MgVIr4Ga2 (P4/mmm)

MgVIr4Ga2 was modelled from MgVRh4Ga2 (P4/mmm) by replacing Rh by Ir.

How was it computed?
VASP relaxed the cell in PBEsol, with PBE PAW potentials (Mg, V_sv, Ga_d, Ir), a 500 eV cutoff, Gaussian smearing of 0.1 eV. That geometry also served for r2SCAN+SOC (VASP).

Computing times, on virtual CPUs of a shared Intel Xeon server
Method | k-points | One run
PBEsol (VASP) | 8×8×6 | not given
r2SCAN+SOC (VASP) | 8×8×6 | not given
r2SCAN (VASP) | 8×8×6 | not given
PBEsol+DMFT (w2dynamics) | 10×10×8 | 9.6 min on 8 CPUs
One run is the wall time to compute the 8-atom cell from scratch, at fixed geometry with those k-points, plus any analysis of its bands, orbitals and charges, which differs between methods. DMFT's k-points and times are for primitive cells, which can have fewer atoms, and one run covers its bands and all the iterations of its loop.

A machine-learned potential finds that this structure, once disturbed, distorts and gains at least 5 meV per atom. The anisotropy is the energy with the spins across an axis, as a mean over such directions, less that with them along it. Here that axis is the crystal's main axis of symmetry. It is the spin-orbit part alone, with no dipolar or shape energy, for a perfectly ordered crystal at 0 K, from the magnetic force theorem on a finer k-mesh than the one listed (in the first method, 15×15×11). In tests on 17 metals, PBEsol gave the measured sign for 16, but came within a factor of two for only 10. Bulk MgVIr4Ga2 was computed with parallel spins. At its relaxed geometry under PBEsol, the lower of two antiparallel starts ends within 15 meV per magnetic atom, so the true order is left open.

Where are the atoms?
Tetragonal, P4/mmm (No. 123), with a = 4.279 Å, c = 6.046 Å
Mg 1a (0, 0, 0)
V 1d (1/2, 1/2, 1/2)
Ga 1b (0, 0, 1/2), 1c (1/2, 1/2, 0)
Ir 4i (0, 1/2, 0.257)

What is known of its stability?
At 0 K, the machine-learned potential MACE-MPA-0 finds no imaginary vibration in a supercell of 64 atoms.

What does the calculation predict?
Property | Method and value
Formation energy (eV/atom) | PBEsol gives −0.445
Spin moment per atom (μB) | PBEsol gives 0.12, r2SCAN+SOC gives 0.14
Volume per atom (Å³) | PBEsol gives 13.83
Magnetocrystalline anisotropy (positive for an easy axis), in meV/atom | PBEsol gives 0.328

It has no band gap in PBEsol, and the states at the Fermi level are mainly V d and Ir d. Dynamical mean-field theory (PBEsol+DMFT in w2dynamics; U = 4.9 eV and J = 0.64 eV on V d) describes the paramagnet at 600 K. Such results depend on U and J. The paramagnet is a metal whose quasiparticles are damped, so its mass enhancement is rough. It has a mass enhancement of 1.9 and unscreened d moments of up to 1.1 μB.